Relaxed structures: Cd3HgS2Te2

In Cd3HgS2Te2, every Hg atom was replaced by Mg or Zn. Each began in the structure of Cd3HgS2Te2, and the atoms and the lattice relaxed within its symmetry.

Cd3HgS2Te2 (R3m), relaxed in PBEsol+D3(BJ) (SIESTA):
{"group": "R3m", "cell": {"a": 4.291, "c": 42.196}, "sites": [["Cd", "3a", 0, 0, 0.2451], ["Cd", "3a", 0, 0, 0.5049], ["Cd", "3a", 0, 0, 0.7453], ["Hg", "3a", 0, 0, 0.0047], ["S", "3a", 0, 0, 0.0639], ["S", "3a", 0, 0, 0.5637], ["Te", "3a", 0, 0, 0.3111], ["Te", "3a", 0, 0, 0.8112]]}

Cd3ZnS2Te2 (R3m), relaxed in PBEsol+D3(BJ) (SIESTA):
{"group": "R3m", "cell": {"a": 4.216, "c": 41.422}, "sites": [["Cd", "3a", 0, 0, 0.2575], ["Cd", "3a", 0, 0, 0.4947], ["Cd", "3a", 0, 0, 0.7514], ["S", "3a", 0, 0, 0.435], ["S", "3a", 0, 0, 0.9407], ["Te", "3a", 0, 0, 0.1906], ["Te", "3a", 0, 0, 0.6843], ["Zn", "3a", 0, 0, 0.9959]]}
